Crystal record: P2O2S (I4/mmm)

The starting structure is that of Bi2O2Se (I4/mmm), with Se replaced by S and Bi replaced by P.

VASP relaxed the cell in PBEsol, with PBE PAW potentials (O, P, S), a 520 eV cutoff, Gaussian smearing of 0.1 eV. A copy was also relaxed with the machine-learned potential MACE-MPA-0.

Computing times, on virtual CPUs of a shared server
Method | k-points | One run
PBEsol (VASP) | 12×12×12 | 2 min on 1 CPU
r2SCAN (VASP) | 12×12×12 | 5.9 min on 2 CPUs
MACE-MPA-0 | n/a | under 1 s on 1 CPU
One run is the wall time to compute the 5-atom cell from scratch, at fixed geometry with those k-points, plus any analysis of its bands, orbitals and charges, which differs between methods.

A machine-learned potential finds that this structure, once disturbed, distorts and gains at least 667 meV per atom. The density of states is a broadened average over interpolated bands, and can be 20% or more from the value at the Fermi level itself. The orbitals' densities at the program's own Fermi level add up to more than the PBEsol density of states. Two such values in three are over 10% too low, and some by half. The formation energy's elemental references include orthorhombic P and the S8 molecule.

data_P2O2S
_symmetry_space_group_name_H-M 'I4/mmm'
_symmetry_Int_Tables_number 139
_cell_length_a 3.356
_cell_length_b 3.356
_cell_length_c 10.083
_cell_angle_alpha 90
_cell_angle_beta 90
_cell_angle_gamma 90
loop_
_atom_site_label
_atom_site_fract_x
_atom_site_fract_y
_atom_site_fract_z
O1 0 0.5 0.25
P1 0 0 0.3553
S1 0 0 0

Method | Formation energy (eV/atom) | Volume per atom (Å³) | Density of states at E_F (states/eV per atom)
PBEsol | −0.413 | 11.36 | 0.06
MACE-MPA-0 | −0.167 | 12.99 | n/a

It has no band gap in PBEsol, and the states at the Fermi level are mainly S p and P s.

At 0 K, MACE-MPA-0 finds it unstable, with imaginary vibration at the zone centre (down to 408i cm⁻¹).